H4MgCdO4 (C2/m)

This crystal was modelled from H2CdO2 (P-3m1) by replacing 50% of the Cd by Mg in an ordered pattern.

Structure relaxed by PBE+D3(BJ) in the program VASP. Also run on that structure: the hybrid HSE06 (VASP). Relaxed separately: the machine-learned potential SevenNet-l3i5+D3(BJ).

Computing times, on virtual CPUs of a shared server
Method | k-points | One run
PBE+D3(BJ) (VASP) | 8×8×8 | 2.3 min on 1 CPU
r2SCAN+D3(BJ) (VASP) | 8×8×8 | 5.4 min on 2 CPUs
HSE06 (VASP) | 4×4×4 | 4 min on 8 CPUs
SevenNet-l3i5+D3(BJ) | n/a | 1.5 s on 1 CPU
One run is the wall time to compute the 10-atom cell from scratch, at fixed geometry with those k-points, plus any analysis of its bands, orbitals and charges, which differs between methods.

The crystal is monoclinic (C2/m). Its primitive cell in extended XYZ format, in Å:
10
Lattice="3.3239 0 0 -1.6619 2.917 4.576 1.6619 -2.9566 4.6021" pbc="T T T"
H 1.662 1.035 2.523
H 1.662 0.872 7.141
H 1.662 -1.075 6.655
H 1.662 -0.912 2.037
O 1.662 1.136 3.493
O 3.324 -2.115 3.535
O 1.662 -1.175 5.685
O 0 2.075 5.643
Mg 0 0 0
Cd 0 -0.02 4.589

Property | Method and value
Band gap (eV) | PBE+D3(BJ) gives 2.45, HSE06 gives 4.15
Formation energy (eV/atom) | PBE+D3(BJ) gives −1.428, SevenNet-l3i5+D3(BJ) gives −1.413
Volume per atom (Å³) | PBE+D3(BJ) gives 8.96, SevenNet-l3i5+D3(BJ) gives 9.03
Mean static permittivity | PBE+D3(BJ) gives 8.8
Bulk modulus (GPa) | PBE+D3(BJ) gives 53, SevenNet-l3i5+D3(BJ) gives 59
Harmonic-mean electron mass (m_e) | PBE+D3(BJ) gives 0.367

In PBE+D3(BJ) the gap is indirect; the valence edge is mainly O p; the conduction edge is mainly O s and Cd s.

At 0 K, PBE+D3(BJ) finds no imaginary vibration at the zone centre. Its PBE+D3(BJ) energy of mixing from H2CdO2 and H2MgO2 in the P-3m1 structure is +13 meV/atom.